Computed properties of In2B2P3Sb (R3m)

In2B2P3Sb was modelled from Al2B2P3Sb (R3m; itself made from AlP by substitution) by replacing Al by In.

r2SCAN: meta-GGA DFT (VASP), gave the structure
PBEsol: plane-wave DFT (VASP), relaxed for itself
PET-MAD-S 1.6: machine-learned potential, relaxed for itself
LAK: meta-GGA DFT (VASP), at the r2SCAN geometry

Computing times, on virtual CPUs of a shared Intel Xeon server
Method | k-points | One run
r2SCAN (VASP) | 11×11×11 | 4.4 min on 6 CPUs
PBEsol (VASP) | 11×11×11 | 4.9 min on 2 CPUs
LAK (VASP) | 11×11×11 | 10 min on 4 CPUs
v2-sregTM (VASP) | 11×11×11 | 3.7 min on 4 CPUs
HSE06 (VASP) | 10×10×10 | 1.7 h on 16 CPUs
PET-MAD-S 1.6 | n/a | under 1 s on 1 CPU
One run is the wall time to compute the 8-atom cell from scratch, at fixed geometry with those k-points, plus any analysis of its bands, orbitals and charges, which differs between methods. HSE06 (VASP) takes its exact exchange from every second k-point along each axis.

Spin-orbit coupling is left out of the properties listed below, though the crystal holds Sb. The formation energy's elemental references include orthorhombic P. The density of states is a broadened average over interpolated bands, and can be 20% or more from the value at the Fermi level itself.

data_In2B2P3Sb
_symmetry_space_group_name_H-M 'R3m'
_symmetry_Int_Tables_number 160
_cell_length_a 3.818
_cell_length_b 3.818
_cell_length_c 38.322
_cell_angle_alpha 90
_cell_angle_beta 90
_cell_angle_gamma 120
loop_
_atom_site_label
_atom_site_fract_x
_atom_site_fract_y
_atom_site_fract_z
B1 0 0 0.4967
B2 0 0 0.7629
In1 0 0 0.0029
In2 0 0 0.2423
P1 0 0 0.3076
P2 0 0 0.5474
P3 0 0 0.8137
Sb1 0 0 0.0764

Property | r2SCAN | PBEsol | PET-MAD-S 1.6 | LAK
Band gap (eV) | 0.00 | 0.00 | n/a | 0.21
Formation energy (eV/atom) | 0.049 | 0.140 | 0.032 | n/a
Volume per atom (Å³) | 20.16 | 19.81 | 20.07 | n/a
Bulk modulus (GPa) | n/a | n/a | 82 | n/a
Density of states at E_F (states/eV per atom) | 0.02 | 0.04 | n/a | n/a

It has no band gap in r2SCAN.

At 0 K, PET-MAD-S 1.6 finds no imaginary vibration in a supercell of 32 atoms. In r2SCAN it is unstable against its elements.